Relaxed structures: K2Te

Biaxial strain was applied to K2Te in the (001) plane. Positive strain is tensile. The atoms and the rest of the lattice relaxed, so that the only stress is the imposed one.

K2Te (Fm-3m), relaxed in PBE+D3 (GPAW):
{"group": "Fm-3m", "cell": {"a": 8.152}, "sites": [["K", "8c", 0.25, 0.25, 0.25], ["Te", "4a", 0, 0, 0]]}

K2Te (Fm-3m), -2% biaxial strain in the (001) plane, relaxed in PBEsol (Quantum ESPRESSO):
{"group": "I4/mmm", "cell": {"a": 5.599, "c": 8.21}, "sites": [["K", "4d", 0, 0.5, 0.25], ["Te", "2a", 0, 0, 0]]}

K2Te (Fm-3m), -2% biaxial strain in the (001) plane, relaxed in PBE+D3 (GPAW):
{"group": "I4/mmm", "cell": {"a": 5.649, "c": 8.282}, "sites": [["K", "4d", 0, 0.5, 0.25], ["Te", "2a", 0, 0, 0]]}

K2Te (Fm-3m), -2% biaxial strain in the (001) plane, relaxed in r2SCAN (VASP):
{"group": "I4/mmm", "cell": {"a": 5.673, "c": 8.319}, "sites": [["K", "4d", 0, 0.5, 0.25], ["Te", "2a", 0, 0, 0]]}

K2Te (Fm-3m), -2% biaxial strain in the (001) plane, relaxed in PBE (SIESTA):
{"group": "I4/mmm", "cell": {"a": 5.705, "c": 8.361}, "sites": [["K", "4d", 0, 0.5, 0.25], ["Te", "2a", 0, 0, 0]]}

K2Te (Fm-3m), -1% biaxial strain in the (001) plane, relaxed in PBEsol (Quantum ESPRESSO):
{"group": "I4/mmm", "cell": {"a": 5.656, "c": 8.144}, "sites": [["K", "4d", 0, 0.5, 0.25], ["Te", "2a", 0, 0, 0]]}

K2Te (Fm-3m), -1% biaxial strain in the (001) plane, relaxed in PBE+D3 (GPAW):
{"group": "I4/mmm", "cell": {"a": 5.706, "c": 8.216}, "sites": [["K", "4d", 0, 0.5, 0.25], ["Te", "2a", 0, 0, 0]]}

K2Te (Fm-3m), -1% biaxial strain in the (001) plane, relaxed in r2SCAN (VASP):
{"group": "I4/mmm", "cell": {"a": 5.731, "c": 8.253}, "sites": [["K", "4d", 0, 0.5, 0.25], ["Te", "2a", 0, 0, 0]]}

K2Te (Fm-3m), +1% biaxial strain in the (001) plane, relaxed in PBEsol (Quantum ESPRESSO):
{"group": "I4/mmm", "cell": {"a": 5.77, "c": 8.014}, "sites": [["K", "4d", 0, 0.5, 0.25], ["Te", "2a", 0, 0, 0]]}

K2Te (Fm-3m), +1% biaxial strain in the (001) plane, relaxed in PBE+D3 (GPAW):
{"group": "I4/mmm", "cell": {"a": 5.822, "c": 8.089}, "sites": [["K", "4d", 0, 0.5, 0.25], ["Te", "2a", 0, 0, 0]]}

K2Te (Fm-3m), +1% biaxial strain in the (001) plane, relaxed in r2SCAN (VASP):
{"group": "I4/mmm", "cell": {"a": 5.846, "c": 8.123}, "sites": [["K", "4d", 0, 0.5, 0.25], ["Te", "2a", 0, 0, 0]]}

K2Te (Fm-3m), +1% biaxial strain in the (001) plane, relaxed in PBE (SIESTA):
{"group": "I4/mmm", "cell": {"a": 5.88, "c": 8.183}, "sites": [["K", "4d", 0, 0.5, 0.25], ["Te", "2a", 0, 0, 0]]}

K2Te (Fm-3m), +2% biaxial strain in the (001) plane, relaxed in PBEsol (Quantum ESPRESSO):
{"group": "I4/mmm", "cell": {"a": 5.827, "c": 7.956}, "sites": [["K", "4d", 0, 0.5, 0.25], ["Te", "2a", 0, 0, 0]]}

K2Te (Fm-3m), +2% biaxial strain in the (001) plane, relaxed in PBE+D3 (GPAW):
{"group": "I4/mmm", "cell": {"a": 5.879, "c": 8.029}, "sites": [["K", "4d", 0, 0.5, 0.25], ["Te", "2a", 0, 0, 0]]}

K2Te (Fm-3m), +2% biaxial strain in the (001) plane, relaxed in r2SCAN (VASP):
{"group": "I4/mmm", "cell": {"a": 5.904, "c": 8.061}, "sites": [["K", "4d", 0, 0.5, 0.25], ["Te", "2a", 0, 0, 0]]}

K2Te (Fm-3m), +2% biaxial strain in the (001) plane, relaxed in PBE (SIESTA):
{"group": "I4/mmm", "cell": {"a": 5.938, "c": 8.129}, "sites": [["K", "4d", 0, 0.5, 0.25], ["Te", "2a", 0, 0, 0]]}

K2Te (Fm-3m), +2% biaxial strain in the (001) plane, other dimensions held, relaxed in PBEsol (Quantum ESPRESSO):
{"group": "I4/mmm", "cell": {"a": 5.827, "c": 8.079}, "sites": [["K", "4d", 0, 0.5, 0.25], ["Te", "2a", 0, 0, 0]]}

K2Te (Fm-3m), +2% biaxial strain in the (001) plane, other dimensions held, relaxed in PBE+D3 (GPAW):
{"group": "I4/mmm", "cell": {"a": 5.879, "c": 8.152}, "sites": [["K", "4d", 0, 0.5, 0.25], ["Te", "2a", 0, 0, 0]]}

K2Te (Fm-3m), +2% biaxial strain in the (001) plane, other dimensions held, relaxed in r2SCAN (VASP):
{"group": "I4/mmm", "cell": {"a": 5.904, "c": 8.186}, "sites": [["K", "4d", 0, 0.5, 0.25], ["Te", "2a", 0, 0, 0]]}

K2Te (Fm-3m), +2% biaxial strain in the (001) plane, other dimensions held, relaxed in PBE (SIESTA):
{"group": "I4/mmm", "cell": {"a": 5.938, "c": 8.233}, "sites": [["K", "4d", 0, 0.5, 0.25], ["Te", "2a", 0, 0, 0]]}
